Relaxed structures: SrRh6SiAs3

One point defect at a time was put into SrRh6SiAs3: As vacancy; As-on-Rh antisite (12-fold site); As interstitial. The perfect cell has 33 atoms. Its lattice was held, and the atoms relaxed.

SrRh6SiAs3 (P-6m2), relaxed in r2SCAN:
{"group": "P-6m2", "cell": {"a": 7.19, "c": 3.805}, "sites": [["As", "3k", 0.3835, 0.1918, 0.5], ["Rh", "3j", 0.5322, 0.0643, 0], ["Rh", "3k", 0.205, 0.41, 0.5], ["Si", "1c", "1/3", "2/3", 0], ["Sr", "1a", 0, 0, 0]]}

SrRh6SiAs3 (P-6m2), relaxed in PBEsol:
{"group": "P-6m2", "cell": {"a": 7.14, "c": 3.789}, "sites": [["As", "3k", 0.3843, 0.1921, 0.5], ["Rh", "3j", 0.5325, 0.065, 0], ["Rh", "3k", 0.2047, 0.4095, 0.5], ["Si", "1c", "1/3", "2/3", 0], ["Sr", "1a", 0, 0, 0]]}

A neutral As vacancy in SrRh6SiAs3 (P-6m2), 33-atom cell, relaxed in r2SCAN:
32
Lattice="7.1903 0 3.8048 -3.5951 6.227 3.8048 -3.5951 -6.227 3.8048" pbc="T T T"
Rh -1.431 -3.294 3.789
Rh 1.453 -3.275 3.771
Si -3.594 -2.099 3.818
Si 3.578 -2.066 3.805
Sr 0.023 -0.013 3.805
Rh -3.587 0.388 3.813
Rh 3.563 0.379 3.839
Rh -2.13 2.913 3.797
Rh 2.137 2.886 3.821
As -1.373 -5.037 5.69
Rh -3.561 -3.685 5.703
Rh 3.624 -3.617 5.705
As 0.081 -2.519 5.725
Rh -4.991 -1.27 5.707
Rh -2.184 -1.3 5.712
Rh 4.998 -1.255 5.702
As -5.122 1.214 5.698
As -2.088 1.205 5.721
As 2.065 1.17 5.74
As 5.103 1.206 5.693
Rh -0.009 2.526 5.712
As 3.578 3.829 5.717
As -3.576 3.853 5.674
Rh 1.349 4.897 5.71
Rh -1.375 4.968 5.66
Rh 2.2 -1.293 5.754
Sr 3.482 -6.127 7.534
Si -3.575 -2.065 7.597
Rh -3.609 0.402 7.568
Rh 2.144 2.913 7.61
Rh 1.443 -3.302 7.651
Sr -0.143 0.047 7.685

A neutral As vacancy in SrRh6SiAs3 (P-6m2), 33-atom cell, relaxed in PBEsol:
32
Lattice="7.1397 0 3.7891 -3.5699 6.1832 3.7891 -3.5699 -6.1832 3.7891" pbc="T T T"
Rh -1.421 -3.274 3.773
Rh 1.438 -3.26 3.763
Si -3.571 -2.084 3.799
Si 3.553 -2.051 3.789
Sr 0.02 -0.012 3.789
Rh -3.561 0.39 3.797
Rh 3.542 0.384 3.816
Rh -2.118 2.889 3.781
Rh 2.125 2.868 3.805
Rh -1.371 4.933 5.641
As -1.367 -4.996 5.668
Rh -3.537 -3.664 5.68
Rh 3.588 -3.605 5.68
As 0.073 -2.501 5.699
Rh -4.956 -1.261 5.684
Rh -2.165 -1.288 5.688
Rh 2.182 -1.28 5.726
Rh 4.961 -1.25 5.678
As -5.081 1.207 5.677
As -2.076 1.198 5.699
As 2.057 1.167 5.711
As 5.064 1.199 5.668
Rh -0.007 2.512 5.689
As -3.552 3.818 5.656
As 3.554 3.797 5.69
Rh 1.346 4.878 5.687
Sr 3.465 -6.092 7.507
Rh -3.579 0.403 7.545
Rh 1.431 -3.285 7.612
Si -3.551 -2.049 7.568
Sr -0.132 0.045 7.649
Rh 2.133 2.891 7.578

A neutral As-on-Rh antisite (12-fold site) in SrRh6SiAs3 (P-6m2), 33-atom cell, relaxed in r2SCAN:
33
Lattice="7.1903 0 3.8048 -3.5951 6.227 3.8048 -3.5951 -6.227 3.8048" pbc="T T T"
Rh -1.439 -3.269 3.829
Rh 1.434 -3.307 3.81
Si 3.582 -2.068 3.805
Sr -0.039 0.022 3.805
Rh 3.581 0.412 3.8
Rh -2.129 2.914 3.834
Rh 2.112 2.881 3.78
Si 0.052 4.096 3.941
As -1.552 -5.034 5.705
As 1.517 -5.027 5.707
Rh 3.576 -3.683 5.676
Rh -3.641 -3.622 5.671
As -0.011 -2.365 5.709
As -4.861 -1.345 5.707
Rh -2.279 -1.262 5.743
Rh 2.2 -1.282 5.679
Rh 5.011 -1.257 5.652
As 2.05 1.148 5.709
As -2.059 1.18 5.74
As 5.139 1.193 5.674
As -5.089 1.394 5.728
As 3.439 3.71 5.687
As -3.564 3.878 5.706
Rh -1.385 4.963 5.735
Rh 1.382 4.972 5.739
Rh 0 2.516 5.762
Si 3.669 -2.093 7.474
Rh 1.435 -3.313 7.572
Sr -7.126 -0.015 7.57
Sr 0.045 -0.048 7.65
Rh -3.604 0.414 7.647
Rh 3.602 0.386 7.58
Rh 2.145 2.913 7.61

A neutral As-on-Rh antisite (12-fold site) in SrRh6SiAs3 (P-6m2), 33-atom cell, relaxed in PBEsol:
33
Lattice="7.1397 0 3.7891 -3.5699 6.1832 3.7891 -3.5699 -6.1832 3.7891" pbc="T T T"
Rh -1.424 -3.254 3.815
Rh 1.421 -3.289 3.792
Si 3.559 -2.055 3.789
Sr -0.036 0.021 3.789
Rh 3.559 0.413 3.786
Rh -2.117 2.894 3.815
Rh 2.106 2.86 3.763
Si 0.055 4.071 3.921
Rh 3.551 -3.663 5.65
Rh 4.977 -1.249 5.631
As -1.537 -4.996 5.682
As 1.498 -4.987 5.684
Rh -3.611 -3.6 5.654
As -0.012 -2.354 5.685
As -4.852 -1.321 5.684
Rh -2.258 -1.256 5.713
Rh 2.182 -1.272 5.656
As 2.039 1.145 5.685
As -2.052 1.174 5.71
As 5.097 1.19 5.657
As -5.047 1.365 5.7
Rh 0 2.497 5.736
As 3.434 3.688 5.667
As -3.542 3.845 5.682
Rh -1.377 4.93 5.712
Rh 1.378 4.939 5.717
Si 3.641 -2.083 7.447
Rh 1.427 -3.287 7.547
Sr -7.085 -0.008 7.545
Sr 0.034 -0.043 7.611
Rh -3.58 0.408 7.61
Rh 3.575 0.387 7.552
Rh 2.136 2.889 7.578

A neutral As interstitial in SrRh6SiAs3 (P-6m2), 33-atom cell, relaxed in r2SCAN:
34
Lattice="7.1903 0 3.8048 -3.5951 6.227 3.8048 -3.5951 -6.227 3.8048" pbc="T T T"
Rh -2.103 -1.196 2.287
Sr -3.229 -6.01 3.802
Rh 1.33 -3.373 3.807
As 5.245 -1.103 3.831
Sr 0.075 0.026 3.835
Rh -3.622 0.457 3.841
Rh -2.232 3.004 3.815
Rh -1.458 -3.353 3.867
Si -3.638 -2.126 3.859
Rh 3.441 0.407 3.866
As -5.068 1.241 5.648
Rh -0.031 2.571 5.642
As 3.656 3.849 5.621
As 1.567 -4.997 5.66
Rh 3.629 -3.646 5.707
As -0.013 -2.364 5.73
Rh -4.978 -1.259 5.658
Rh -2.203 -1.262 5.694
As -2.067 1.184 5.678
As 2.031 1.186 5.705
Rh -1.352 4.984 5.706
As -1.471 -4.987 5.761
Rh -3.593 -3.664 5.756
Rh 2.21 -1.293 5.762
As 5.147 1.265 5.796
As -3.551 3.869 5.757
Rh -3.626 0.419 7.545
Rh 2.053 2.804 7.537
Rh 1.471 -3.41 7.595
Rh -1.431 -3.332 7.57
Si -3.659 -2.065 7.555
Sr 0.04 0.063 7.576
Si -0.343 3.957 7.601
Rh -2.104 -1.214 9.171

A neutral As interstitial in SrRh6SiAs3 (P-6m2), 33-atom cell, relaxed in PBEsol:
34
Lattice="7.1397 0 3.7891 -3.5699 6.1832 3.7891 -3.5699 -6.1832 3.7891" pbc="T T T"
Rh -2.115 -1.201 2.273
Sr -3.162 -5.939 3.785
Rh 1.335 -3.342 3.791
Si 3.265 -2.227 3.781
Si -3.621 -2.121 3.849
As 5.283 -1.057 3.813
Sr 0.065 0.02 3.816
Rh -2.227 2.978 3.8
Rh -1.437 -3.326 3.852
Rh 3.43 0.393 3.856
Rh 1.456 4.963 5.347
As 1.548 -4.968 5.638
Rh -4.954 -1.248 5.634
As -5.026 1.243 5.617
Rh -0.036 2.55 5.619
As 3.616 3.813 5.602
As -1.448 -4.953 5.746
Rh -3.571 -3.649 5.733
Rh 3.602 -3.625 5.68
As -0.011 -2.352 5.708
Rh -2.191 -1.255 5.672
Rh 2.187 -1.286 5.741
As -2.056 1.18 5.654
As 2.011 1.174 5.68
As -3.536 3.837 5.732
Rh -1.351 4.951 5.683
As 5.095 1.247 5.767
Rh -1.426 -3.315 7.543
Si -3.646 -2.053 7.519
Sr 0.032 0.058 7.547
Rh -3.595 0.424 7.514
Rh 2.039 2.797 7.498
Rh 1.452 -3.394 7.563
Rh 3.537 0.451 7.611
